TeSiO4 (Cmmm)

TeSiO4 was built from TeGeO4 (Cmmm; itself made from GeO2 by substitution) by replacing Ge by Si.

The geometry is from PBEsol (Quantum ESPRESSO, 80 Ry cutoff) under symmetry constraints. Single-point runs followed with r2SCAN+rVV10 (VASP). Values from the machine-learned potential SevenNet-l3i5 follow a separate relaxation.

Computing times, on virtual CPUs of a shared server
Method | k-points | One run
PBEsol (Quantum ESPRESSO) | 6×6×9 | 2.9 min on 2 CPUs
r2SCAN+rVV10 (VASP) | 6×6×9 | not given
SevenNet-l3i5 | n/a | under 1 s on 1 CPU
One run is the wall time to compute the 6-atom cell from scratch, at fixed geometry with those k-points, plus any analysis of its bands, orbitals and charges, which differs between methods.

A machine-learned potential finds that this structure, once disturbed, distorts and gains at least 118 meV per atom. Spin-orbit coupling is left out of the properties listed below, though the crystal holds Te.

data_TeSiO4
_symmetry_space_group_name_H-M 'Cmmm'
_symmetry_Int_Tables_number 65
_cell_length_a 6.664
_cell_length_b 6.691
_cell_length_c 2.95
_cell_angle_alpha 90
_cell_angle_beta 90
_cell_angle_gamma 90
loop_
_atom_site_label
_atom_site_fract_x
_atom_site_fract_y
_atom_site_fract_z
O1 0.2651 0 0
O2 0 0.1705 0.5
Si1 0 0 0
Te1 0 0.5 0.5

Si has 6 O at 1.77 to 1.86 Å; Te has 6 O at 2.15 to 2.20 Å.

At 0 K, SevenNet-l3i5 finds it unstable, with imaginary vibration in a supercell of 48 atoms (down to 235i cm⁻¹).

Property | Method and value
Band gap (eV) | PBEsol gives 0.22, r2SCAN+rVV10 gives 0.36
Formation energy (eV/atom) | PBEsol gives −1.574, SevenNet-l3i5 gives −1.535
Volume per atom (Å³) | PBEsol gives 10.96, SevenNet-l3i5 gives 10.95
Bulk modulus (GPa) | SevenNet-l3i5 gives 234
Harmonic-mean electron mass (m_e) | r2SCAN+rVV10 gives 0.948
Harmonic-mean hole mass (m_e) | r2SCAN+rVV10 gives 0.50